Relaxed structures: GaP

Shear strain was applied to GaP between [110] and [001]. The strain is the decrease of the right angle between them, in hundredths of a radian. Only the atoms relaxed in the strained cells.

GaP (F-43m), +1.5% shear strain between [110] and [001], relaxed in PBEsol (VASP):
{"group": "Cm", "cell": {"a": 6.61, "b": 3.843, "c": 3.843, "beta": 124.69}, "sites": [["Ga", "2a", 0, 0, 0.9985], ["P", "2a", 0.25, 0.5, 0.2515]]}

GaP (F-43m), +3% shear strain between [110] and [001], relaxed in PBEsol (VASP):
{"group": "Cm", "cell": {"a": 6.563, "b": 3.843, "c": 3.844, "beta": 124.11}, "sites": [["Ga", "2a", 0.0001, 0, 0.9971], ["P", "2a", 0.2499, 0.5, 0.2529]]}

GaP (F-43m), +4.5% shear strain between [110] and [001], relaxed in PBEsol (VASP):
{"group": "Cm", "cell": {"a": 6.516, "b": 3.843, "c": 3.844, "beta": 123.54}, "sites": [["Ga", "2a", 0.0002, 0, 0.9957], ["P", "2a", 0.2498, 0.5, 0.2543]]}
